In3Ga2As2Sb3 (R3m)

In3Ga2As2Sb3 was derived from In3Al2As2Sb3 (R3m; itself made from InSb by substitution) by replacing Al by Ga.

Method
The geometry is from PBE (VASP, 520 eV cutoff) under symmetry constraints. Values from the machine-learned potential PET-OMAD-S follow a separate relaxation.

Computing times, on virtual CPUs of a shared server
Method | k-points | One run
PBE (VASP) | 6×6×6 | 2.4 min on 6 CPUs
MS2 (VASP) | 6×6×6 | 18 min on 16 CPUs
HSE06 (VASP) | 3×3×3 | 13 min on 16 CPUs
PET-OMAD-S | n/a | under 1 s on 1 CPU
One run is the wall time to compute the 10-atom cell from scratch, at fixed geometry with those k-points, plus any analysis of its bands, orbitals and charges, which differs between methods.

Properties
Property | Method and value
Formation energy (eV/atom) | PBE gives −0.120, PET-OMAD-S gives −0.081
Volume per atom (Å³) | PBE gives 31.36, PET-OMAD-S gives 29.77
Bulk modulus (GPa) | PET-OMAD-S gives 47

It has no band gap in PBE.

Stability
At 0 K, PET-OMAD-S finds no imaginary vibration in a supercell of 40 atoms.

Structure
data_In3Ga2As2Sb3
_symmetry_space_group_name_H-M 'R3m'
_symmetry_Int_Tables_number 160
_cell_length_a 4.454
_cell_length_b 4.454
_cell_length_c 54.761
_cell_angle_alpha 90
_cell_angle_beta 90
_cell_angle_gamma 120
loop_
_atom_site_label
_atom_site_fract_x
_atom_site_fract_y
_atom_site_fract_z
Ga1 0 0 0.002
Ga2 0 0 0.3935
As1 0 0 0.0478
As2 0 0 0.6562
In1 0 0 0.7962
In2 0 0 0.2019
In3 0 0 0.6075
Sb1 0 0 0.4429
Sb2 0 0 0.8482
Sb3 0 0 0.2537